Crystal record: V2Nb2S5Se3 (Pm)

V2Nb2S5Se3 was built from V2Sn2S5Se3 (Pm; itself made from SnS2 by substitution) by replacing Sn by Nb.

How was it computed?
rev-vdW-DF2: plane-wave DFT (VASP), gave the structure
HSE06+D3(BJ): hybrid DFT (VASP), at the rev-vdW-DF2 geometry
r2SCAN+D3(BJ): meta-GGA DFT (VASP), at the rev-vdW-DF2 geometry

Computing times, on virtual CPUs of a shared Intel Xeon server
Method | k-points | One run
rev-vdW-DF2 (VASP) | 5×10×3 | not given
r2SCAN+D3(BJ) (VASP) | 5×10×3 | not given
HSE06+D3(BJ) (VASP) | 3×5×2 | not given
PBEsol+DMFT (w2dynamics) | 10×6×4 | 17 min on 16 CPUs
One run is the wall time to compute the 12-atom cell from scratch, at fixed geometry with those k-points, plus any analysis of its bands, orbitals and charges, which differs between methods. DMFT's k-points and times are for primitive cells, which can have fewer atoms, and one run covers its bands and all the iterations of its loop.

The formation energy's elemental references include the S8 molecule. The density of states is a broadened average over interpolated bands, and can be 20% or more from the value at the Fermi level itself. The spins were started parallel, and another order may lie lower.

Where are the atoms?
The crystal is monoclinic (Pm). Its primitive cell in POSCAR format:
V2Nb2S5Se3
1.0
5.7651 0 -0.024
0 3.3225 0
-0.0405 0 11.9387
S V Se Nb
5 2 3 2
Direct
0.1574 0.5 0.8753
0.8479 0.5 0.1174
0.6702 0 0.3743
0.8448 0.5 0.626
0.6784 0 0.8658
0.9979 0 0.995
0.9849 0 0.5037
0.3296 0 0.1354
0.1513 0.5 0.369
0.3208 0 0.6428
0.5089 0.5 0.9926
0.5078 0.5 0.5027

What does the calculation predict?
Property | Method and value
Formation energy (eV/atom) | rev-vdW-DF2 gives −0.976
Spin moment per atom (μB) | rev-vdW-DF2 gives 0.14, HSE06+D3(BJ) gives 0.30, r2SCAN+D3(BJ) gives 0.26
Volume per atom (Å³) | rev-vdW-DF2 gives 19.06
Density of states within 0.4 eV of E_F (states/eV per atom) | rev-vdW-DF2 gives 0.60, r2SCAN+D3(BJ) gives 0.45

It has no band gap in rev-vdW-DF2, and the states at the Fermi level are mainly V d and Nb d. Dynamical mean-field theory (PBEsol+DMFT in w2dynamics; U = 3 eV and J = 0.48 eV on Nb d; U = 4.9 eV and J = 0.64 eV on V d; a static U of 3 eV on S p and 3 eV on Se p) describes the paramagnet at 600 K. Such results depend on U and J, and some true Mott insulators stay metals. The paramagnet is a Fermi liquid. It has a mass enhancement of 1.5 and unscreened d moments of up to 0.8 μB.